Relaxed structures: ZrP

The amount of Sc in ZrP was varied, by putting it in place of one Zr atom in cells of 32 and 8 atoms. In each cell the atoms and the lattice relaxed.

ZrP (P63/mmc), relaxed in LDA (Quantum ESPRESSO):
{"group": "P6_3/mmc", "cell": {"a": 3.64, "c": 12.409}, "sites": [["P", "2a", 0, 0, 0], ["P", "2c", "1/3", "2/3", 0.25], ["Zr", "4f", "1/3", "2/3", 0.6158]]}

Sc substituting for Zr in ZrP (P63/mmc), 6.25% Sc, relaxed in r2SCAN (VASP):
{"group": "P3m1", "cell": {"a": 7.417, "c": 12.575}, "sites": [["P", "1a", 0, 0, 0.2497], ["P", "1b", "1/3", "2/3", 0.0003], ["P", "1b", "1/3", "2/3", 0.4998], ["P", "1c", "2/3", "1/3", 0.75], ["P", "3d", 0.167, 0.334, 0.7505], ["P", "3d", 0.3314, 0.1657, 0.5007], ["P", "3d", 0.3333, "1/6", 0.9998], ["P", "3d", 0.5002, 0.0003, 0.2498], ["Sc", "1a", 0, 0, 0.6193], ["Zr", "1a", 0, 0, 0.8833], ["Zr", "1c", "2/3", "1/3", 0.1159], ["Zr", "1c", "2/3", "1/3", 0.3829], ["Zr", "3d", 0.0002, 0.5001, 0.616], ["Zr", "3d", 0.0008, 0.5004, 0.8835], ["Zr", "3d", 0.1666, 0.3331, 0.1159], ["Zr", "3d", 0.167, 0.334, 0.3832]]}

Sc substituting for Zr in ZrP (P63/mmc), 6.25% Sc, relaxed in PBEsol (GPAW):
{"group": "P3m1", "cell": {"a": 7.319, "c": 12.487}, "sites": [["P", "1a", 0, 0, 0.2496], ["P", "1b", "1/3", "2/3", 0.0002], ["P", "1b", "1/3", "2/3", 0.4998], ["P", "1c", "2/3", "1/3", 0.7499], ["P", "3d", 0.1668, 0.3336, 0.7503], ["P", "3d", 0.3305, 0.1653, 0.501], ["P", "3d", 0.3333, 0.1667, 0.9998], ["P", "3d", 0.5003, 0.0005, 0.2499], ["Sc", "1a", 0, 0, 0.6188], ["Zr", "1a", 0, 0, 0.8836], ["Zr", "1c", "2/3", "1/3", 0.1156], ["Zr", "1c", "2/3", "1/3", 0.3837], ["Zr", "3d", 0.0002, 0.5001, 0.6158], ["Zr", "3d", 0.0007, 0.5003, 0.8837], ["Zr", "3d", 0.1666, 0.3332, 0.1157], ["Zr", "3d", 0.167, 0.3339, 0.3834]]}

Sc substituting for Zr in ZrP (P63/mmc), 25% Sc, relaxed in r2SCAN (VASP):
8
Lattice="3.7097 0 0 -1.8548 3.2127 0 0 0 12.6126" pbc="T T T"
Zr 1.855 1.071 1.464
P 0 2.142 3.147
Zr 1.855 1.071 4.794
P 0 0 6.322
Sc 0 2.142 7.814
P 1.855 1.071 9.48
Zr 0 2.142 11.126
P 0 0 12.611

Sc substituting for Zr in ZrP (P63/mmc), 25% Sc, relaxed in PBEsol (GPAW):
8
Lattice="3.6568 0 0 -1.8284 3.1669 0 0 0 12.5301" pbc="T T T"
Zr 1.828 1.056 1.451
P 0 2.111 3.126
Zr 1.828 1.056 4.773
P 0 0 6.291
Sc 0 2.111 7.759
P 1.828 1.056 9.409
Zr 0 2.111 11.054
P 0 0 12.524

Sc substituting for Zr in ZrP (P63/mmc), 25% Sc, relaxed in LDA (Quantum ESPRESSO):
8
Lattice="3.6337 0 0 -1.8168 3.1469 0 0 0 12.4511" pbc="T T T"
Zr 1.817 1.049 1.442
P 0 2.098 3.108
Zr 1.817 1.049 4.75
P 0 0 6.259
Sc 0 2.098 7.706
P 1.817 1.049 9.342
Zr 0 2.098 10.979
P 0 0 12.443
